Computed properties of SnWS2Se2 (P-6m2)

SnWS2Se2 was modelled from WSSe (P-6m2; itself made from WSe2 by substitution) by replacing 50% of the W by Re in an ordered pattern, then replacing Re by Sn.

How was it computed?
PBE+D3(BJ): plane-wave DFT (VASP), gave the structure

Computing times, on virtual CPUs of a shared server
Method | k-points | One run
PBE+D3(BJ) (VASP) | 14×14×3 | 96 s on 1 CPU
r2SCAN+rVV10 (VASP) | 14×14×3 | 4.6 min on 2 CPUs
One run is the wall time to compute the 6-atom cell from scratch, at fixed geometry with those k-points, plus any analysis of its bands, orbitals and charges, which differs between methods.

The density of states is a broadened average over interpolated bands, and can be 20% or more from the value at the Fermi level itself. The formation energy's elemental references include the S8 molecule.

Where are the atoms?
data_SnWS2Se2
_symmetry_space_group_name_H-M 'P-6m2'
_symmetry_Int_Tables_number 187
_cell_length_a 3.307
_cell_length_b 3.307
_cell_length_c 13.144
_cell_angle_alpha 90
_cell_angle_beta 90
_cell_angle_gamma 120
loop_
_atom_site_label
_atom_site_fract_x
_atom_site_fract_y
_atom_site_fract_z
S1 0 0 0.1159
Se1 0.6667 0.3333 0.3466
Sn1 0 0 0.5
W1 0.6667 0.3333 0

What does the calculation predict?
Formation energy (eV/atom): PBE+D3(BJ) gives −0.351
Volume per atom (Å³): PBE+D3(BJ) gives 20.75
Density of states at E_F (states/eV per atom): PBE+D3(BJ) gives 0.29

It has no band gap in PBE+D3(BJ), and the states at the Fermi level are mainly Se p.